Crystal record: CaPbCrNbO6 (F-43m)

CaPbCrNbO6 was modelled from SrSnCrNbO6 (F-43m) by replacing Sn by Pb, then replacing Sr by Ca.

How was it computed?
PBE: plane-wave DFT (VASP), gave the structure
PBE0: hybrid DFT (VASP), at the PBE geometry
PET-OMat-S: machine-learned potential, relaxed for itself

Computing times, on virtual CPUs of a shared server
Method | k-points | One run
PBE (VASP) | 6×6×6 | 3.1 min on 2 CPUs
r2SCAN (VASP) | 6×6×6 | 28 min on 2 CPUs
PBE0 (VASP) | 3×3×3 | 14 min on 6 CPUs
PET-OMat-S | n/a | under 1 s on 1 CPU
One run is the wall time to compute the 10-atom cell from scratch, at fixed geometry with those k-points, plus any analysis of its bands, orbitals and charges, which differs between methods.

A machine-learned potential finds that this structure, once disturbed, distorts and gains at least 40 meV per atom. The PBE0 k-mesh misses a band edge, which was reached by a step of 0.15 eV along the PBE bands. Spin-orbit coupling is left out of the properties listed below, though the crystal holds Pb. The spins were started parallel, and another order may lie lower.

Where are the atoms?
data_CaPbCrNbO6
_symmetry_space_group_name_H-M 'F-43m'
_symmetry_Int_Tables_number 216
_cell_length_a 7.915
_cell_length_b 7.915
_cell_length_c 7.915
_cell_angle_alpha 90
_cell_angle_beta 90
_cell_angle_gamma 90
loop_
_atom_site_label
_atom_site_fract_x
_atom_site_fract_y
_atom_site_fract_z
O1 0 0 0.249
Cr1 0 0 0
Ca1 0.25 0.25 0.75
Nb1 0 0 0.5
Pb1 0.25 0.25 0.25

What does the calculation predict?
Band gap (eV): PBE gives 0.69, PBE0 gives 3.88
Formation energy (eV/atom): PBE gives −2.302
Spin moment per atom (μB): PBE gives 0.30, PBE0 gives 0.30
Volume per atom (Å³): PBE gives 12.40, PET-OMat-S gives 12.70
Harmonic-mean electron mass (m_e): PBE gives 0.594

In PBE the valence edge is mainly Cr d; the conduction edge is mainly Nb d and Cr d.

What is known of its stability?
At 0 K, PET-OMat-S finds it unstable, with imaginary vibration at the zone centre (down to 170i cm⁻¹).